Relaxed structures: SrPd2AsSb

In SrPd2AsSb, every Sb atom was replaced by P, Ge or Bi. Each began in the structure of SrPd2AsSb, and the atoms and the lattice relaxed within its symmetry.

SrPd2AsSb (I4mm), unstable to distortion according to a learned potential, relaxed in r2SCAN (VASP):
{"group": "I4mm", "cell": {"a": 4.523, "c": 10.678}, "sites": [["As", "2a", 0, 0, 0.6319], ["Pd", "4b", 0, 0.5, 0.2437], ["Sb", "2a", 0, 0, 0.3753], ["Sr", "2a", 0, 0, 0.0053]]}

SrPd2AsSb (I4mm), unstable to distortion according to a learned potential, relaxed in PBEsol (VASP):
{"group": "I4mm", "cell": {"a": 4.486, "c": 10.569}, "sites": [["As", "2a", 0, 0, 0.6333], ["Pd", "4b", 0, 0.5, 0.2432], ["Sb", "2a", 0, 0, 0.3756], ["Sr", "2a", 0, 0, 0.0047]]}

SrPd2AsP (I4mm), relaxed in r2SCAN (VASP):
{"group": "I4mm", "cell": {"a": 4.317, "c": 10.072}, "sites": [["As", "2a", 0, 0, 0.6129], ["P", "2a", 0, 0, 0.3744], ["Pd", "4b", 0, 0.5, 0.2565], ["Sr", "2a", 0, 0, 0.9998]]}

SrPd2AsP (I4mm), relaxed in PBEsol (VASP):
{"group": "I4mm", "cell": {"a": 4.276, "c": 9.992}, "sites": [["As", "2a", 0, 0, 0.6143], ["P", "2a", 0, 0, 0.3733], ["Pd", "4b", 0, 0.5, 0.2563], ["Sr", "2a", 0, 0, 0.9999]]}

SrPd2AsGe (I4mm), relaxed in PBEsol (VASP):
{"group": "I4mm", "cell": {"a": 4.36, "c": 10.189}, "sites": [["As", "2a", 0, 0, 0.6233], ["Ge", "2a", 0, 0, 0.3723], ["Pd", "4b", 0, 0.5, 0.2513], ["Sr", "2a", 0, 0, 0.0018]]}

SrPd2AsBi (I4mm), unstable to distortion according to a learned potential, relaxed in PBEsol (VASP):
{"group": "I4mm", "cell": {"a": 4.539, "c": 10.879}, "sites": [["As", "2a", 0, 0, 0.6408], ["Bi", "2a", 0, 0, 0.378], ["Pd", "4b", 0, 0.5, 0.2366], ["Sr", "2a", 0, 0, 0.0081]]}

SrPd2AsBi (I4mm), held on the lattice of SrPd2AsSb, relaxed in r2SCAN (VASP):
{"group": "I4mm", "cell": {"a": 4.523, "c": 10.678}, "sites": [["As", "2a", 0, 0, 0.6393], ["Bi", "2a", 0, 0, 0.3797], ["Pd", "4b", 0, 0.5, 0.2372], ["Sr", "2a", 0, 0, 0.0067]]}

SrPd2AsBi (I4mm), held on the lattice of SrPd2AsSb, relaxed in PBEsol (VASP):
{"group": "I4mm", "cell": {"a": 4.486, "c": 10.569}, "sites": [["As", "2a", 0, 0, 0.6399], ["Bi", "2a", 0, 0, 0.3798], ["Pd", "4b", 0, 0.5, 0.2371], ["Sr", "2a", 0, 0, 0.0061]]}
